Relaxed structures: Ba2CuAgCd2S5

Biaxial strain was applied to Ba2CuAgCd2S5 in the (001) plane. Positive strain is tensile. Indices refer to the conventional cell of the ordered crystal (Cm). The atoms and the rest of the lattice relaxed, so that the only stress is the imposed one.

Ba2CuAgCd2S5 (Cm), relaxed in r2SCAN+D3(BJ)-ATM:
{"group": "Cm", "cell": {"a": 14.454, "b": 4.164, "c": 9.417, "beta": 114.96}, "sites": [["Ag", "2a", 0.4053, 0, 0.4609], ["Ba", "2a", 0.173, 0.5, 0.2111], ["Ba", "2a", 0.3291, 0, 0.8043], ["Cd", "2a", 0.0505, 0, 0.767], ["Cd", "2a", 0.4427, 0.5, 0.2266], ["Cu", "2a", 0.12, 0.5, 0.5432], ["S", "2a", 0.0042, 0, 0.0052], ["S", "2a", 0.1223, 0, 0.4416], ["S", "2a", 0.16, 0.5, 0.8066], ["S", "2a", 0.3284, 0, 0.1616], ["S", "2a", 0.3643, 0.5, 0.5719]]}

Ba2CuAgCd2S5 (Cm), relaxed in r2SCANh+SOC:
{"group": "Cm", "cell": {"a": 14.531, "b": 4.18, "c": 9.513, "beta": 115.06}, "sites": [["Ag", "2a", 0.0984, 0.5, 0.5389], ["Ba", "2a", 0.1713, 0.5, 0.1958], ["Ba", "2a", 0.3266, 0, 0.7879], ["Cd", "2a", 0.0565, 0, 0.7755], ["Cd", "2a", 0.449, 0.5, 0.2304], ["Cu", "2a", 0.3795, 0, 0.4587], ["S", "2a", 0.1341, 0, 0.4248], ["S", "2a", 0.1694, 0.5, 0.8345], ["S", "2a", 0.3414, 0, 0.1977], ["S", "2a", 0.3785, 0.5, 0.5611], ["S", "2a", 0.4954, 0.5, 0.9948]]}

Ba2CuAgCd2S5 (Cm), +0.75% biaxial strain in the (001) plane, relaxed in HSE06:
{"group": "Cm", "cell": {"a": 14.666, "b": 4.213, "c": 9.555, "beta": 115.34}, "sites": [["Ag", "2a", 0.1081, 0.5, 0.5389], ["Ba", "2a", 0.1712, 0.5, 0.1939], ["Ba", "2a", 0.3275, 0, 0.7913], ["Cd", "2a", 0.0549, 0, 0.7746], ["Cd", "2a", 0.4485, 0.5, 0.2302], ["Cu", "2a", 0.3753, 0, 0.4602], ["S", "2a", 0.134, 0, 0.4201], ["S", "2a", 0.1666, 0.5, 0.8299], ["S", "2a", 0.3424, 0, 0.2005], ["S", "2a", 0.3762, 0.5, 0.5652], ["S", "2a", 0.4953, 0.5, 0.9953]]}

Ba2CuAgCd2S5 (Cm), +0.75% biaxial strain in the (001) plane, relaxed in PBEsol:
{"group": "Cm", "cell": {"a": 14.406, "b": 4.158, "c": 9.278, "beta": 115.41}, "sites": [["Ag", "2a", 0.0982, 0.5, 0.5397], ["Ba", "2a", 0.1704, 0.5, 0.1962], ["Ba", "2a", 0.3276, 0, 0.7906], ["Cd", "2a", 0.0572, 0, 0.7701], ["Cd", "2a", 0.4489, 0.5, 0.234], ["Cu", "2a", 0.3792, 0, 0.4565], ["S", "2a", 0.1367, 0, 0.4301], ["S", "2a", 0.172, 0.5, 0.8397], ["S", "2a", 0.3388, 0, 0.1906], ["S", "2a", 0.3746, 0.5, 0.5574], ["S", "2a", 0.4964, 0.5, 0.995]]}

Ba2CuAgCd2S5 (Cm), +0.75% biaxial strain in the (001) plane, relaxed in r2SCAN:
{"group": "Cm", "cell": {"a": 14.658, "b": 4.209, "c": 9.467, "beta": 115.45}, "sites": [["Ag", "2a", 0.4042, 0, 0.4631], ["Ba", "2a", 0.1737, 0.5, 0.2112], ["Ba", "2a", 0.3282, 0, 0.8034], ["Cd", "2a", 0.0508, 0, 0.769], ["Cd", "2a", 0.4434, 0.5, 0.2261], ["Cu", "2a", 0.1189, 0.5, 0.5405], ["S", "2a", 0.0042, 0, 0.0053], ["S", "2a", 0.1225, 0, 0.441], ["S", "2a", 0.158, 0.5, 0.8032], ["S", "2a", 0.3307, 0, 0.1643], ["S", "2a", 0.3653, 0.5, 0.5729]]}

Ba2CuAgCd2S5 (Cm), +0.75% biaxial strain in the (001) plane, relaxed in r2SCANh+SOC:
{"group": "Cm", "cell": {"a": 14.64, "b": 4.212, "c": 9.476, "beta": 115.49}, "sites": [["Ag", "2a", 0.0984, 0.5, 0.5368], ["Ba", "2a", 0.1721, 0.5, 0.1964], ["Ba", "2a", 0.3262, 0, 0.7895], ["Cd", "2a", 0.0562, 0, 0.7749], ["Cd", "2a", 0.449, 0.5, 0.2305], ["Cu", "2a", 0.3799, 0, 0.4596], ["S", "2a", 0.1344, 0, 0.4258], ["S", "2a", 0.1681, 0.5, 0.8342], ["S", "2a", 0.3424, 0, 0.1971], ["S", "2a", 0.3776, 0.5, 0.5602], ["S", "2a", 0.4957, 0.5, 0.995]]}

Ba2CuAgCd2S5 (Cm), +1.5% biaxial strain in the (001) plane, relaxed in HSE06:
{"group": "Cm", "cell": {"a": 14.775, "b": 4.244, "c": 9.517, "beta": 115.85}, "sites": [["Ag", "2a", 0.3923, 0, 0.4628], ["Ba", "2a", 0.1731, 0.5, 0.2079], ["Ba", "2a", 0.3279, 0, 0.8053], ["Cd", "2a", 0.0512, 0, 0.7695], ["Cd", "2a", 0.4455, 0.5, 0.2257], ["Cu", "2a", 0.1241, 0.5, 0.5393], ["S", "2a", 0.0045, 0, 0.0046], ["S", "2a", 0.1248, 0, 0.4362], ["S", "2a", 0.1564, 0.5, 0.8003], ["S", "2a", 0.3348, 0, 0.1701], ["S", "2a", 0.3653, 0.5, 0.5783]]}

Ba2CuAgCd2S5 (Cm), +1.5% biaxial strain in the (001) plane, relaxed in PBEsol:
{"group": "Cm", "cell": {"a": 14.514, "b": 4.189, "c": 9.248, "beta": 115.87}, "sites": [["Ag", "2a", 0.402, 0, 0.4628], ["Ba", "2a", 0.1727, 0.5, 0.208], ["Ba", "2a", 0.329, 0, 0.8034], ["Cd", "2a", 0.0511, 0, 0.7662], ["Cd", "2a", 0.443, 0.5, 0.2303], ["Cu", "2a", 0.1204, 0.5, 0.5422], ["S", "2a", 0.0033, 0, 0.0048], ["S", "2a", 0.1262, 0, 0.4431], ["S", "2a", 0.1601, 0.5, 0.8092], ["S", "2a", 0.3293, 0, 0.1611], ["S", "2a", 0.3629, 0.5, 0.5691]]}

Ba2CuAgCd2S5 (Cm), +1.5% biaxial strain in the (001) plane, relaxed in r2SCAN:
{"group": "Cm", "cell": {"a": 14.767, "b": 4.24, "c": 9.432, "beta": 115.87}, "sites": [["Ag", "2a", 0.0955, 0.5, 0.5346], ["Ba", "2a", 0.1724, 0.5, 0.1972], ["Ba", "2a", 0.326, 0, 0.7903], ["Cd", "2a", 0.0563, 0, 0.7735], ["Cd", "2a", 0.4493, 0.5, 0.2314], ["Cu", "2a", 0.3816, 0, 0.4603], ["S", "2a", 0.1351, 0, 0.4282], ["S", "2a", 0.1679, 0.5, 0.8352], ["S", "2a", 0.3431, 0, 0.1963], ["S", "2a", 0.3767, 0.5, 0.5582], ["S", "2a", 0.496, 0.5, 0.9949]]}

Ba2CuAgCd2S5 (Cm), +1.5% biaxial strain in the (001) plane, relaxed in r2SCANh+SOC:
{"group": "Cm", "cell": {"a": 14.749, "b": 4.243, "c": 9.44, "beta": 115.9}, "sites": [["Ag", "2a", 0.0983, 0.5, 0.5344], ["Ba", "2a", 0.1727, 0.5, 0.1967], ["Ba", "2a", 0.3258, 0, 0.7911], ["Cd", "2a", 0.0558, 0, 0.7745], ["Cd", "2a", 0.4493, 0.5, 0.2315], ["Cu", "2a", 0.3803, 0, 0.4602], ["S", "2a", 0.1351, 0, 0.4271], ["S", "2a", 0.1666, 0.5, 0.8336], ["S", "2a", 0.3436, 0, 0.1965], ["S", "2a", 0.3768, 0.5, 0.5591], ["S", "2a", 0.4958, 0.5, 0.9954]]}

Ba2CuAgCd2S5 (Cm), +2.25% biaxial strain in the (001) plane, relaxed in HSE06:
{"group": "Cm", "cell": {"a": 14.885, "b": 4.276, "c": 9.48, "beta": 116.3}, "sites": [["Ag", "2a", 0.1078, 0.5, 0.5356], ["Ba", "2a", 0.1727, 0.5, 0.1951], ["Ba", "2a", 0.3266, 0, 0.7936], ["Cd", "2a", 0.054, 0, 0.7737], ["Cd", "2a", 0.4491, 0.5, 0.2312], ["Cu", "2a", 0.3761, 0, 0.461], ["S", "2a", 0.1354, 0, 0.4232], ["S", "2a", 0.1636, 0.5, 0.8298], ["S", "2a", 0.3448, 0, 0.1988], ["S", "2a", 0.3743, 0.5, 0.5623], ["S", "2a", 0.4956, 0.5, 0.9956]]}

Ba2CuAgCd2S5 (Cm), +2.25% biaxial strain in the (001) plane, relaxed in PBEsol:
{"group": "Cm", "cell": {"a": 14.621, "b": 4.22, "c": 9.221, "beta": 116.31}, "sites": [["Ag", "2a", 0.0977, 0.5, 0.5348], ["Ba", "2a", 0.1715, 0.5, 0.197], ["Ba", "2a", 0.327, 0, 0.7934], ["Cd", "2a", 0.0567, 0, 0.7695], ["Cd", "2a", 0.4489, 0.5, 0.234], ["Cu", "2a", 0.3801, 0, 0.4589], ["S", "2a", 0.1375, 0, 0.4317], ["S", "2a", 0.1693, 0.5, 0.8381], ["S", "2a", 0.3411, 0, 0.1909], ["S", "2a", 0.3733, 0.5, 0.5564], ["S", "2a", 0.4969, 0.5, 0.9954]]}

Ba2CuAgCd2S5 (Cm), +2.25% biaxial strain in the (001) plane, relaxed in r2SCAN:
{"group": "Cm", "cell": {"a": 14.876, "b": 4.272, "c": 9.4, "beta": 116.28}, "sites": [["Ag", "2a", 0.0953, 0.5, 0.5324], ["Ba", "2a", 0.1729, 0.5, 0.1977], ["Ba", "2a", 0.3258, 0, 0.7917], ["Cd", "2a", 0.056, 0, 0.7732], ["Cd", "2a", 0.4495, 0.5, 0.2318], ["Cu", "2a", 0.382, 0, 0.4609], ["S", "2a", 0.1355, 0, 0.4294], ["S", "2a", 0.1665, 0.5, 0.8347], ["S", "2a", 0.3442, 0, 0.1959], ["S", "2a", 0.3761, 0.5, 0.5572], ["S", "2a", 0.4962, 0.5, 0.9951]]}

Ba2CuAgCd2S5 (Cm), +2.25% biaxial strain in the (001) plane, relaxed in r2SCAN+D3(BJ)-ATM:
{"group": "Cm", "cell": {"a": 14.778, "b": 4.258, "c": 9.322, "beta": 116.23}, "sites": [["Ag", "2a", 0.0938, 0.5, 0.5319], ["Ba", "2a", 0.1726, 0.5, 0.1975], ["Ba", "2a", 0.3261, 0, 0.7931], ["Cd", "2a", 0.0567, 0, 0.7725], ["Cd", "2a", 0.4495, 0.5, 0.2334], ["Cu", "2a", 0.3817, 0, 0.4598], ["S", "2a", 0.1365, 0, 0.4309], ["S", "2a", 0.1678, 0.5, 0.8365], ["S", "2a", 0.343, 0, 0.1928], ["S", "2a", 0.3758, 0.5, 0.5563], ["S", "2a", 0.4965, 0.5, 0.9955]]}

Ba2CuAgCd2S5 (Cm), +2.25% biaxial strain in the (001) plane, relaxed in r2SCANh+SOC:
{"group": "Cm", "cell": {"a": 14.858, "b": 4.274, "c": 9.409, "beta": 116.32}, "sites": [["Ag", "2a", 0.0981, 0.5, 0.5325], ["Ba", "2a", 0.1732, 0.5, 0.1974], ["Ba", "2a", 0.3257, 0, 0.7924], ["Cd", "2a", 0.0555, 0, 0.774], ["Cd", "2a", 0.4494, 0.5, 0.2316], ["Cu", "2a", 0.3808, 0, 0.4609], ["S", "2a", 0.1354, 0, 0.4281], ["S", "2a", 0.1652, 0.5, 0.8332], ["S", "2a", 0.3447, 0, 0.1962], ["S", "2a", 0.3761, 0.5, 0.5582], ["S", "2a", 0.496, 0.5, 0.9955]]}

Ba2CuAgCd2S5 (Cm), +2.25% biaxial strain in the (001) plane, other dimensions held, relaxed in HSE06:
{"group": "Cm", "cell": {"a": 14.884, "b": 4.276, "c": 9.634, "beta": 115.34}, "sites": [["Ag", "2a", 0.1139, 0.5, 0.5378], ["Ba", "2a", 0.1715, 0.5, 0.1932], ["Ba", "2a", 0.328, 0, 0.7931], ["Cd", "2a", 0.0531, 0, 0.7738], ["Cd", "2a", 0.4487, 0.5, 0.2304], ["Cu", "2a", 0.3741, 0, 0.4625], ["S", "2a", 0.1327, 0, 0.4169], ["S", "2a", 0.1625, 0.5, 0.8243], ["S", "2a", 0.3451, 0, 0.2058], ["S", "2a", 0.3756, 0.5, 0.567], ["S", "2a", 0.495, 0.5, 0.9954]]}

Ba2CuAgCd2S5 (Cm), +2.25% biaxial strain in the (001) plane, other dimensions held, relaxed in PBEsol:
{"group": "Cm", "cell": {"a": 14.621, "b": 4.22, "c": 9.348, "beta": 115.44}, "sites": [["Ag", "2a", 0.1014, 0.5, 0.5376], ["Ba", "2a", 0.171, 0.5, 0.1961], ["Ba", "2a", 0.3273, 0, 0.7909], ["Cd", "2a", 0.056, 0, 0.77], ["Cd", "2a", 0.4487, 0.5, 0.2324], ["Cu", "2a", 0.3794, 0, 0.4599], ["S", "2a", 0.135, 0, 0.4278], ["S", "2a", 0.1684, 0.5, 0.8347], ["S", "2a", 0.3418, 0, 0.1967], ["S", "2a", 0.3749, 0.5, 0.559], ["S", "2a", 0.4962, 0.5, 0.9949]]}

Ba2CuAgCd2S5 (Cm), +2.25% biaxial strain in the (001) plane, other dimensions held, relaxed in r2SCAN:
{"group": "Cm", "cell": {"a": 14.876, "b": 4.272, "c": 9.542, "beta": 115.51}, "sites": [["Ag", "2a", 0.0984, 0.5, 0.5349], ["Ba", "2a", 0.1723, 0.5, 0.1969], ["Ba", "2a", 0.326, 0, 0.7887], ["Cd", "2a", 0.0554, 0, 0.7741], ["Cd", "2a", 0.4492, 0.5, 0.2303], ["Cu", "2a", 0.3818, 0, 0.4621], ["S", "2a", 0.1332, 0, 0.4251], ["S", "2a", 0.1658, 0.5, 0.8311], ["S", "2a", 0.3447, 0, 0.2018], ["S", "2a", 0.3779, 0.5, 0.5602], ["S", "2a", 0.4954, 0.5, 0.9946]]}

Ba2CuAgCd2S5 (Cm), +2.25% biaxial strain in the (001) plane, other dimensions held, relaxed in r2SCANh+SOC:
{"group": "Cm", "cell": {"a": 14.858, "b": 4.274, "c": 9.549, "beta": 115.54}, "sites": [["Ag", "2a", 0.1017, 0.5, 0.535], ["Ba", "2a", 0.1726, 0.5, 0.1965], ["Ba", "2a", 0.326, 0, 0.7899], ["Cd", "2a", 0.0548, 0, 0.7747], ["Cd", "2a", 0.4491, 0.5, 0.2303], ["Cu", "2a", 0.3802, 0, 0.4621], ["S", "2a", 0.1331, 0, 0.4237], ["S", "2a", 0.1644, 0.5, 0.8295], ["S", "2a", 0.3451, 0, 0.202], ["S", "2a", 0.3776, 0.5, 0.5614], ["S", "2a", 0.4953, 0.5, 0.995]]}
